ZrCuGa5 (P4/mmm)

ZrCuGa5 was modelled from ZrPtGa5 (P4/mmm) by replacing Pt by Cu.

PBEsol: plane-wave DFT (our DFT code), gave the structure
PET-OMat-S: machine-learned potential, relaxed for itself
LDA: plane-wave DFT (GPAW), relaxed for itself

Computing times, on virtual CPUs of a shared AMD EPYC server
Method | k-points | One run
PBEsol (our DFT code) | 9×9×6 | 29 s on 1 CPU
LDA (GPAW) | 9×9×6 | not given
r2SCAN (our DFT code) | 9×9×6 | 59 s on 1 CPU
mBEEF (VASP) | 9×9×6 | not given
HSE06 (our DFT code) | 7×7×5 | 56 s on 4 CPUs
HSE03 (our DFT code) | 7×7×5 | 56 s on 4 CPUs
PET-OMat-S | n/a | under 1 s on 1 CPU
One run is the wall time to compute the 7-atom cell from scratch, at fixed geometry with those k-points, plus any analysis of its bands, orbitals and charges, which differs between methods.

PBEsol: This metal's shear constants change too much with the k-mesh or smearing to give. The resistivity is only the part that phonons cause in a perfect, ordered crystal, by the Boltzmann equation with harmonic phonons and no thermal expansion. In tests, half of 74 compounds measured 1.1 to 2 times r2SCAN's value, or 1.2 to 2.1 times PBEsol's, in part from their defects. A quarter measured more, carbides often several times as much, and a few about a third less than was computed. The mean over directions is the inverse of the mean conductivity, and is near a polycrystal's value.

{"space_group": "P4/mmm (No. 123)", "abc_angstrom": [4.195, 4.195, 6.557], "angles": [90, 90, 90], "sites": [["Ga", "1c", 0.5, 0.5, 0], ["Ga", "4i", 0, 0.5, 0.2981], ["Zr", "1a", 0, 0, 0], ["Cu", "1b", 0, 0, 0.5]]}

At 0 K, PBEsol finds no imaginary vibration in a supercell of 126 atoms.

Formation energy (eV/atom): PBEsol gives −0.287, PET-OMat-S gives −0.257, LDA gives −0.300
Volume per atom (Å³): PBEsol gives 16.49, PET-OMat-S gives 17.25, LDA gives 16.04
Resistivity from phonons at 300 K (mean over directions), in μΩ cm: PBEsol gives 32.2
Bulk modulus (GPa): PBEsol gives 98, PET-OMat-S gives 86

It has no band gap in PBEsol. It has none in HSE06 or HSE03 either.